Relaxed structures: CdSnGeO4

In CdSnGeO4, every Sn atom was replaced by Zn or Pb. Each began in the structure of CdSnGeO4, and the atoms and the lattice relaxed within its symmetry.

CdSnGeO4 (Pmc21), relaxed in SCAN+rVV10 (VASP):
{"group": "Pmc2_1", "cell": {"a": 3.17, "b": 9.402, "c": 6.114}, "sites": [["Cd", "2b", 0.5, 0.4355, 0.0167], ["Ge", "2b", 0.5, 0.0743, 0.041], ["O", "2a", 0, 0.0396, 0.6334], ["O", "2a", 0, 0.4206, 0.3002], ["O", "2b", 0.5, 0.1594, 0.3268], ["O", "2b", 0.5, 0.327, 0.6803], ["Sn", "2a", 0, 0.2448, 0.5016]]}

CdSnGeO4 (Pmc21), relaxed in r2SCAN+rVV10 (our DFT code):
{"group": "Pmc2_1", "cell": {"a": 3.167, "b": 9.262, "c": 6.17}, "sites": [["Cd", "2b", 0.5, 0.4305, 0.0144], ["Ge", "2b", 0.5, 0.0758, 0.0472], ["O", "2a", 0, 0.0383, 0.6337], ["O", "2a", 0, 0.4202, 0.2957], ["O", "2b", 0.5, 0.1548, 0.3328], ["O", "2b", 0.5, 0.3301, 0.6752], ["Sn", "2a", 0, 0.2464, 0.501]]}

CdZnGeO4 (Pmc21), unstable to distortion according to a learned potential, relaxed in r2SCAN (our DFT code):
{"group": "Pmc2_1", "cell": {"a": 3.332, "b": 7.985, "c": 6.184}, "sites": [["Cd", "2b", 0.5, 0.3967, 0.1342], ["Ge", "2b", 0.5, 0.02, 0.9056], ["O", "2a", 0, 0.0605, 0.4701], ["O", "2a", 0, 0.4712, 0.4283], ["O", "2b", 0.5, 0.1262, 0.1716], ["O", "2b", 0.5, 0.2207, 0.7718], ["Zn", "2a", 0, 0.2814, 0.6183]]}

CdZnGeO4 (Pmc21), unstable to distortion according to a learned potential, relaxed in PBEsol (our DFT code):
{"group": "Pmc2_1", "cell": {"a": 3.332, "b": 7.992, "c": 6.182}, "sites": [["Cd", "2b", 0.5, 0.3966, 0.1314], ["Ge", "2b", 0.5, 0.0198, 0.9051], ["O", "2a", 0, 0.062, 0.4726], ["O", "2a", 0, 0.4727, 0.4287], ["O", "2b", 0.5, 0.1279, 0.1715], ["O", "2b", 0.5, 0.2221, 0.7717], ["Zn", "2a", 0, 0.2834, 0.6189]]}

CdZnGeO4 (Pmc21), unstable to distortion according to a learned potential, relaxed in r2SCAN+rVV10 (our DFT code):
{"group": "Pmc2_1", "cell": {"a": 3.323, "b": 7.958, "c": 6.136}, "sites": [["Cd", "2b", 0.5, 0.3976, 0.1332], ["Ge", "2b", 0.5, 0.0206, 0.9075], ["O", "2a", 0, 0.0596, 0.4737], ["O", "2a", 0, 0.4708, 0.421], ["O", "2b", 0.5, 0.1275, 0.1746], ["O", "2b", 0.5, 0.2223, 0.7727], ["Zn", "2a", 0, 0.283, 0.6173]]}

CdZnGeO4 (Pmc21), unstable to distortion according to a learned potential, relaxed in HSE06 (our DFT code) (doubtful: it relaxed to a cell whose proportions differ from the given one's by over 8%):
{"group": "Pmc2_1", "cell": {"a": 3.304, "b": 8.101, "c": 6.636}, "sites": [["Cd", "2b", 0.5, 0.3685, 0.0983], ["Ge", "2b", 0.5, 0.0063, 0.8904], ["O", "2a", 0, 0.0857, 0.4455], ["O", "2a", 0, 0.4833, 0.501], ["O", "2b", 0.5, 0.1047, 0.1461], ["O", "2b", 0.5, 0.2099, 0.7815], ["Zn", "2a", 0, 0.281, 0.6372]]}

CdPbGeO4 (Pmc21), relaxed in PBEsol (our DFT code):
{"group": "Pmc2_1", "cell": {"a": 3.31, "b": 9.965, "c": 5.873}, "sites": [["Cd", "2b", 0.5, 0.4402, 0.0452], ["Ge", "2b", 0.5, 0.0646, 0.0192], ["O", "2a", 0, 0.0363, 0.6242], ["O", "2a", 0, 0.4382, 0.3187], ["O", "2b", 0.5, 0.187, 0.2693], ["O", "2b", 0.5, 0.3211, 0.717], ["Pb", "2a", 0, 0.2503, 0.5064]]}

CdPbGeO4 (Pmc21), relaxed in SCAN+rVV10 (VASP):
{"group": "Pmc2_1", "cell": {"a": 3.305, "b": 9.833, "c": 5.929}, "sites": [["Cd", "2b", 0.5, 0.4372, 0.0507], ["Ge", "2b", 0.5, 0.0699, 0.0179], ["O", "2a", 0, 0.0343, 0.6153], ["O", "2a", 0, 0.4396, 0.3255], ["O", "2b", 0.5, 0.19, 0.2684], ["O", "2b", 0.5, 0.3221, 0.7141], ["Pb", "2a", 0, 0.2496, 0.5081]]}

CdPbGeO4 (Pmc21), relaxed in r2SCAN+rVV10 (our DFT code):
{"group": "Pmc2_1", "cell": {"a": 3.287, "b": 9.835, "c": 5.942}, "sites": [["Cd", "2b", 0.5, 0.4388, 0.0469], ["Ge", "2b", 0.5, 0.0711, 0.0209], ["O", "2a", 0, 0.0335, 0.6144], ["O", "2a", 0, 0.4373, 0.3218], ["O", "2b", 0.5, 0.1863, 0.2755], ["O", "2b", 0.5, 0.325, 0.7116], ["Pb", "2a", 0, 0.249, 0.5088]]}

CdPbGeO4 (Pmc21), relaxed in HSE06 (our DFT code):
{"group": "Pmc2_1", "cell": {"a": 3.283, "b": 9.895, "c": 6.009}, "sites": [["Cd", "2b", 0.5, 0.4435, 0.0337], ["Ge", "2b", 0.5, 0.0674, 0.032], ["O", "2a", 0, 0.0384, 0.6216], ["O", "2a", 0, 0.4283, 0.3072], ["O", "2b", 0.5, 0.1736, 0.2985], ["O", "2b", 0.5, 0.3292, 0.7003], ["Pb", "2a", 0, 0.2471, 0.5066]]}

CdPbGeO4 (Pmc21), held on the lattice of CdSnGeO4, relaxed in r2SCAN (our DFT code):
{"group": "Pmc2_1", "cell": {"a": 3.172, "b": 9.37, "c": 6.173}, "sites": [["Cd", "2b", 0.5, 0.4309, 0.0561], ["Ge", "2b", 0.5, 0.0805, 0.0149], ["O", "2a", 0, 0.0301, 0.6104], ["O", "2a", 0, 0.4488, 0.3373], ["O", "2b", 0.5, 0.1952, 0.2663], ["O", "2b", 0.5, 0.3238, 0.7082], ["Pb", "2a", 0, 0.2513, 0.5069]]}

CdPbGeO4 (Pmc21), held on the lattice of CdSnGeO4, relaxed in PBEsol (our DFT code):
{"group": "Pmc2_1", "cell": {"a": 3.181, "b": 9.574, "c": 6.01}, "sites": [["Cd", "2b", 0.5, 0.4323, 0.0586], ["Ge", "2b", 0.5, 0.0754, 0.0039], ["O", "2a", 0, 0.0317, 0.6151], ["O", "2a", 0, 0.449, 0.3393], ["O", "2b", 0.5, 0.1991, 0.255], ["O", "2b", 0.5, 0.3168, 0.7216], ["Pb", "2a", 0, 0.2513, 0.5065]]}

CdPbGeO4 (Pmc21), held on the lattice of CdSnGeO4, relaxed in r2SCAN+rVV10 (our DFT code):
{"group": "Pmc2_1", "cell": {"a": 3.167, "b": 9.264, "c": 6.167}, "sites": [["Cd", "2b", 0.5, 0.4292, 0.0572], ["Ge", "2b", 0.5, 0.0816, 0.0126], ["O", "2a", 0, 0.0292, 0.6108], ["O", "2a", 0, 0.4508, 0.3385], ["O", "2b", 0.5, 0.196, 0.2653], ["O", "2b", 0.5, 0.3238, 0.7085], ["Pb", "2a", 0, 0.2518, 0.5071]]}

CdPbGeO4 (Pmc21), held on the lattice of CdSnGeO4, relaxed in HSE06 (our DFT code) (doubtful: this method may have relaxed the cell to another structure than the given one):
{"group": "Pmc2_1", "cell": {"a": 3.169, "b": 9.429, "c": 6.138}, "sites": [["Cd", "2b", 0.5, 0.434, 0.0265], ["Ge", "2b", 0.5, 0.0778, 0.0338], ["O", "2a", 0, 0.03, 0.6236], ["O", "2a", 0, 0.4262, 0.2983], ["O", "2b", 0.5, 0.1584, 0.317], ["O", "2b", 0.5, 0.3344, 0.6935], ["Pb", "2a", 0, 0.2465, 0.5073]]}
